Tetragonal BaMn2SnO6 from first principles

This crystal was built from SrTi2HfO6 (P4/mmm; itself made from LaAlO3 by substitution) by replacing Hf by Sn, then replacing Sr by Ba, then replacing Ti by Mn.

The geometry is from PBEsol (VASP, 520 eV cutoff) under symmetry constraints. Values from the machine-learned potential PET-OMat-S follow a separate relaxation.

Computing times, on virtual CPUs of a shared server
Method | k-points | One run
PBEsol (VASP) | 9×9×4 | 3.7 min on 4 CPUs
PET-OMat-S | n/a | under 1 s on 1 CPU
One run is the wall time to compute the 10-atom cell from scratch, at fixed geometry with those k-points, plus any analysis of its bands, orbitals and charges, which differs between methods.

A machine-learned potential finds that this structure, once disturbed, distorts and gains at least 159 meV per atom. The density of states is a broadened average over interpolated bands, and can be 20% or more from the value at the Fermi level itself. PBEsol often misses the gap of magnetic compounds like this one. The formation energy's elemental references include antiferromagnetic fcc Mn. The spins were started parallel, and another order may lie lower.

The crystal is tetragonal (P4/mmm). Its primitive cell in extended XYZ format, in Å:
10
Lattice="3.8501 0 0 0 3.8501 0 0 0 7.6281" pbc="T T T"
O 1.925 0 5.581
O 0 1.925 5.581
O 0 0 0
O 1.925 0 2.047
O 0 1.925 2.047
O 0 0 3.814
Mn 0 0 5.683
Mn 0 0 1.945
Ba 1.925 1.925 0
Sn 1.925 1.925 3.814

Formation energy (eV/atom): PBEsol gives −1.872
Spin moment per atom (μB): PBEsol gives 0.60
Volume per atom (Å³): PBEsol gives 11.31, PET-OMat-S gives 12.11
Bulk modulus (GPa): PET-OMat-S gives 141
Density of states at E_F (states/eV per atom): PBEsol gives 0.23

It has no band gap in PBEsol, and the states at the Fermi level are mainly Mn d and O p.

At 0 K, PET-OMat-S finds it unstable, with imaginary vibration at the zone centre (down to 163i cm⁻¹).